Relaxed structures: Ta2CrRu

In Ta2CrRu, every Ru atom was replaced by Mn, Fe or Ir. Each began in the structure of Ta2CrRu, and the atoms and the lattice relaxed within its symmetry.

Ta2CrRu (P4/mmm), relaxed in BLYP (VASP):
{"group": "P4/mmm", "cell": {"a": 3.163, "c": 6.372}, "sites": [["Cr", "1c", 0.5, 0.5, 0], ["Ru", "1d", 0.5, 0.5, 0.5], ["Ta", "2g", 0, 0, 0.239]]}

Ta2CrRu (P4/mmm), relaxed in BEEF-vdW (VASP):
{"group": "P4/mmm", "cell": {"a": 3.129, "c": 6.3}, "sites": [["Cr", "1c", 0.5, 0.5, 0], ["Ru", "1d", 0.5, 0.5, 0.5], ["Ta", "2g", 0, 0, 0.2395]]}

Ta2CrRu (P4/mmm), relaxed in SCAN (VASP):
{"group": "P4/mmm", "cell": {"a": 3.093, "c": 6.223}, "sites": [["Cr", "1c", 0.5, 0.5, 0], ["Ru", "1d", 0.5, 0.5, 0.5], ["Ta", "2g", 0, 0, 0.2394]]}

Ta2CrRu (P4/mmm), relaxed in optB88-vdW (SIESTA):
{"group": "P4/mmm", "cell": {"a": 3.121, "c": 6.292}, "sites": [["Cr", "1c", 0.5, 0.5, 0], ["Ru", "1d", 0.5, 0.5, 0.5], ["Ta", "2g", 0, 0, 0.2391]]}

Ta2CrMn (P4/mmm), relaxed in PBEsol (our DFT code):
{"group": "P4/mmm", "cell": {"a": 3.043, "c": 6.097}, "sites": [["Cr", "1c", 0.5, 0.5, 0], ["Mn", "1d", 0.5, 0.5, 0.5], ["Ta", "2g", 0, 0, 0.2514]]}

Ta2CrMn (P4/mmm), relaxed in BEEF-vdW (VASP):
{"group": "P4/mmm", "cell": {"a": 3.08, "c": 6.178}, "sites": [["Cr", "1c", 0.5, 0.5, 0], ["Mn", "1d", 0.5, 0.5, 0.5], ["Ta", "2g", 0, 0, 0.2513]]}

Ta2CrMn (P4/mmm), relaxed in SCAN (VASP):
{"group": "P4/mmm", "cell": {"a": 3.042, "c": 6.099}, "sites": [["Cr", "1c", 0.5, 0.5, 0], ["Mn", "1d", 0.5, 0.5, 0.5], ["Ta", "2g", 0, 0, 0.2512]]}

Ta2CrMn (P4/mmm), relaxed in HSE06 (our DFT code):
{"group": "P4/mmm", "cell": {"a": 3.051, "c": 6.153}, "sites": [["Cr", "1c", 0.5, 0.5, 0], ["Mn", "1d", 0.5, 0.5, 0.5], ["Ta", "2g", 0, 0, 0.2517]]}

Ta2CrMn (P4/mmm), relaxed in HISS (our DFT code):
{"group": "P4/mmm", "cell": {"a": 3.045, "c": 6.179}, "sites": [["Cr", "1c", 0.5, 0.5, 0], ["Mn", "1d", 0.5, 0.5, 0.5], ["Ta", "2g", 0, 0, 0.2524]]}

Ta2CrFe (P4/mmm), spin-polarized, relaxed in r2SCAN (VASP) (doubtful):
{"group": "P4/mmm", "cell": {"a": 3.084, "c": 6.091}, "sites": [["Cr", "1c", 0.5, 0.5, 0], ["Fe", "1d", 0.5, 0.5, 0.5], ["Ta", "2g", 0, 0, 0.2497]]}

Ta2CrFe (P4/mmm), spin-polarized, relaxed in BEEF-vdW (VASP):
{"group": "P4/mmm", "cell": {"a": 3.083, "c": 6.139}, "sites": [["Cr", "1c", 0.5, 0.5, 0], ["Fe", "1d", 0.5, 0.5, 0.5], ["Ta", "2g", 0, 0, 0.249]]}

Ta2CrFe (P4/mmm), spin-polarized, relaxed in HSE06 (our DFT code) (doubtful):
{"group": "P4/mmm", "cell": {"a": 3.112, "c": 6.208}, "sites": [["Cr", "1c", 0.5, 0.5, 0], ["Fe", "1d", 0.5, 0.5, 0.5], ["Ta", "2g", 0, 0, 0.2491]]}

Ta2CrIr (P4/mmm), relaxed in PBEsol (our DFT code):
{"group": "P4/mmm", "cell": {"a": 3.117, "c": 6.221}, "sites": [["Cr", "1c", 0.5, 0.5, 0], ["Ir", "1d", 0.5, 0.5, 0.5], ["Ta", "2g", 0, 0, 0.2355]]}

Ta2CrIr (P4/mmm), relaxed in BLYP (VASP):
{"group": "P4/mmm", "cell": {"a": 3.19, "c": 6.384}, "sites": [["Cr", "1c", 0.5, 0.5, 0], ["Ir", "1d", 0.5, 0.5, 0.5], ["Ta", "2g", 0, 0, 0.2338]]}

Ta2CrIr (P4/mmm), relaxed in BEEF-vdW (VASP):
{"group": "P4/mmm", "cell": {"a": 3.156, "c": 6.29}, "sites": [["Cr", "1c", 0.5, 0.5, 0], ["Ir", "1d", 0.5, 0.5, 0.5], ["Ta", "2g", 0, 0, 0.2354]]}

Ta2CrIr (P4/mmm), relaxed in SCAN (VASP):
{"group": "P4/mmm", "cell": {"a": 3.13, "c": 6.133}, "sites": [["Cr", "1c", 0.5, 0.5, 0], ["Ir", "1d", 0.5, 0.5, 0.5], ["Ta", "2g", 0, 0, 0.239]]}

Ta2CrIr (P4/mmm), relaxed in HSE06 (our DFT code):
{"group": "P4/mmm", "cell": {"a": 3.107, "c": 6.311}, "sites": [["Cr", "1c", 0.5, 0.5, 0], ["Ir", "1d", 0.5, 0.5, 0.5], ["Ta", "2g", 0, 0, 0.2314]]}

Ta2CrIr (P4/mmm), relaxed in HISS (our DFT code):
{"group": "P4/mmm", "cell": {"a": 3.085, "c": 6.345}, "sites": [["Cr", "1c", 0.5, 0.5, 0], ["Ir", "1d", 0.5, 0.5, 0.5], ["Ta", "2g", 0, 0, 0.2289]]}

Ta2CrIr (P4/mmm), relaxed in optB88-vdW (SIESTA):
{"group": "P4/mmm", "cell": {"a": 3.141, "c": 6.298}, "sites": [["Cr", "1c", 0.5, 0.5, 0], ["Ir", "1d", 0.5, 0.5, 0.5], ["Ta", "2g", 0, 0, 0.2342]]}
